Relaxed structures: HfZr3O8

One point defect at a time was put into HfZr3O8: O vacancy (site 2 of 6); O vacancy (site 5 of 6). The perfect cell has 24 atoms. Its lattice was held, and the atoms relaxed.

A neutral O vacancy (site 2 of 6) in HfZr3O8 (Pmm2), 24-atom cell, relaxed in PBE (VASP):
23
Lattice="-3.6149 0 -5.2672 3.6149 0 -5.2672 0 -7.2269 0" pbc="T T T"
Zr 0 -5.414 -10.506
Zr 0 -1.813 -10.506
O 0 -3.613 -8.913
O 0 0 -8.873
Hf -1.792 -3.613 -7.893
Hf 1.792 -3.613 -7.893
O -1.719 -5.438 -6.881
O 1.719 -5.438 -6.881
O -1.719 -1.789 -6.881
O 1.719 -1.789 -6.881
O 0 -3.613 -6.278
Zr 0 -5.46 -5.306
Zr 0 -1.766 -5.306
O -1.815 -5.398 -4.243
O 1.815 -5.398 -4.243
O -1.815 -1.829 -4.243
O 1.815 -1.829 -4.243
O 0 0 -3.763
O 0 -3.613 -3.565
Zr -1.79 0 -2.651
Zr 1.79 0 -2.651
O 0 -3.613 -1.011
O 0 0 -1.048

A neutral O vacancy (site 5 of 6) in HfZr3O8 (Pmm2), 24-atom cell, relaxed in PBE (VASP):
23
Lattice="-3.6149 0 -5.2672 3.6149 0 -5.2672 0 -7.2269 0" pbc="T T T"
O 0 0 -8.926
Hf -1.745 -3.613 -7.951
Hf 1.745 -3.613 -7.951
Zr -1.804 0 -7.867
Zr 1.804 0 -7.867
O -1.789 -5.411 -6.888
O 1.789 -5.411 -6.888
O -1.789 -1.816 -6.888
O 1.789 -1.816 -6.888
O 0 -3.613 -6.379
O 0 0 -6.257
Zr 0 -5.388 -5.261
Zr 0 -1.839 -5.261
O -1.826 -5.304 -4.235
O 1.826 -5.304 -4.235
O -1.826 -1.922 -4.235
O 1.826 -1.922 -4.235
O 0 0 -3.669
O 0 -3.613 -3.629
O 0 0 -1.044
O 0 -3.613 -0.939
Zr 0 -5.409 -0.006
Zr 0 -1.818 -0.006
